Computed properties of SnSi2Ge3 (Cmc21)

SnSi2Ge3 was modelled from SiGe (P63mc) by replacing 33.3% of the Si by Sn in an ordered pattern.

The DFT code relaxed the cell in PBE, with the DFT code's soft PAW datasets, plane waves to 420 eV, Gaussian smearing of 0.02 eV. A copy was also relaxed with the machine-learned potential PET-MAD-S 1.6 and r2SCAN.

Computing times, on virtual CPUs of a shared Intel Xeon (Granite Rapids) server
Method | k-points | One run
PBE | 4×5×5 | 3.9 min on 1 CPU
r2SCAN | 4×5×5 | 2.2 min on 1 CPU
PET-MAD-S 1.6 | n/a | under 1 s on 1 CPU
One run is the wall time to compute the 12-atom cell from scratch, at fixed geometry with those k-points, plus any analysis of its bands, orbitals and charges, which differs between methods.

Band gap (eV): PBE gives 0.11, r2SCAN gives 0.49
Formation energy (eV/atom): PBE gives 0.051, PET-MAD-S 1.6 gives 0.044, r2SCAN gives 0.044
Volume per atom (Å³): PBE gives 24.19, PET-MAD-S 1.6 gives 23.53, r2SCAN gives 23.43
Bulk modulus (GPa): PBE gives 63, PET-MAD-S 1.6 gives 68

The PBE gap is so narrow that the bands may be crossed or inverted.

At 0 K, PBE finds no imaginary vibration at the zone centre. In PBE it is unstable against its elements.

{"space_group": "Cmc21 (No. 36)", "abc_angstrom": [12.227, 7.066, 6.72], "angles": [90, 90, 90], "sites": [["Si", "8b", 0.1701, 0.1614, 0.3754], ["Sn", "4a", 0, 0.6711, 0.3738], ["Ge", "8b", 0.1794, 0.1562, 0.0115], ["Ge", "4a", 0, 0.3062, 0.4774]]}